CoTeBr (P3m1)

This crystal was derived from RhTeBr (P3m1) by replacing Rh by Co.

Method
Structure relaxed by r2SCAN+rVV10 in the program VASP. Also run on that structure: the hybrid HSE06 (VASP). Relaxed separately: rev-vdW-DF2 (VASP).

Computing times, on virtual CPUs of a shared AMD EPYC server
Method | k-points | One run
r2SCAN+rVV10 (VASP) | 9×9×5 | not given
rev-vdW-DF2 (VASP) | 9×9×5 | not given
r2SCAN (GPAW) | 9×9×5 | 1.7 min on 2 CPUs
DD-RSH-CAM (VASP) | 5×5×3 | not given
HSE06 (VASP) | 5×5×3 | not given
RPA@r2SCAN (VASP) | n/a | not given
PBEsol+DMFT (w2dynamics) | 16×16×8 | not given
One run is the wall time to compute the 3-atom cell from scratch, at fixed geometry with those k-points, plus any analysis of its bands, orbitals and charges, which differs between methods. One run of DD-RSH-CAM (VASP) leaves out the run for its permittivity. Semilocal runs correct the energies, forces and stresses of HSE06 (VASP) for a coarse k-mesh, and a single run's time leaves them out. The RPA's time for a cell covers about twenty starts of its program, on the primitive cell and several k-meshes, which count as one run. DMFT's k-points and times are for primitive cells, which can have fewer atoms, and one run covers its bands and all the iterations of its loop.

The properties listed below are for a state with no moment on Co. Spin-orbit coupling is left out of the properties listed below, though the crystal holds Te. The formation energy's elemental references include the Br2 molecule. The HSE06 k-mesh is coarse, which can put its gap about 0.05 eV off.

Structure
The crystal is trigonal (P3m1). Its primitive cell in POSCAR format:
CoTeBr
1.0
3.5977 0 0
-1.7989 3.1157 0
0 0 6.2888
Br Co Te
1 1 1
Direct
0.6667 0.3333 0.7678
0 0 0.9929
0.3333 0.6667 0.2145

Co has 3 Br at 2.51 and 3 Te at 2.50 Å.

Properties
Band gap (eV): r2SCAN+rVV10 gives 0.92, HSE06 gives 1.55, rev-vdW-DF2 gives 0.48
Formation energy (eV/atom): r2SCAN+rVV10 gives −0.409, rev-vdW-DF2 gives −0.381
Volume per atom (Å³): r2SCAN+rVV10 gives 23.50, rev-vdW-DF2 gives 23.13
Bulk modulus (GPa): r2SCAN+rVV10 gives 33, rev-vdW-DF2 gives 33
Harmonic-mean electron mass (m_e): r2SCAN+rVV10 gives 1.758, HSE06 gives 1.931, rev-vdW-DF2 gives 1.330
Harmonic-mean hole mass (m_e): r2SCAN+rVV10 gives 1.61, HSE06 gives 0.74

In r2SCAN+rVV10 the gap is indirect; the conduction edge is mainly Co d. VdW-DF2 in the program VASP disagrees on the volume per atom, giving 26.47 Å³. Dynamical mean-field theory (PBEsol+DMFT in w2dynamics; U = 8.1 eV and J = 0.88 eV on Co d; a static U of 3 eV on Br p and 2 eV on Te p) describes the paramagnet at 600 K. Such results depend on U and J, and a gap is typically 0.6 eV off. The paramagnet is an insulator, whose states are 83% Co d just below the gap and 50% just above. It has a gap of about 0.6 eV and no large unscreened d moment.

Stability
At 0 K, rev-vdW-DF2 finds no imaginary vibration at the zone centre. The RPA's numerical error is about 5 meV per atom in a crystal with a clear gap and 15 in one without, or at times three times that, so it doesn't resolve smaller differences. Its formation energies count from magnetic elements whose own energies can be 0.1 to 0.2 eV per atom off. In RPA@r2SCAN (VASP), at the r2SCAN+rVV10 geometry, this crystal's formation energy from the elements is −0.360 eV/atom.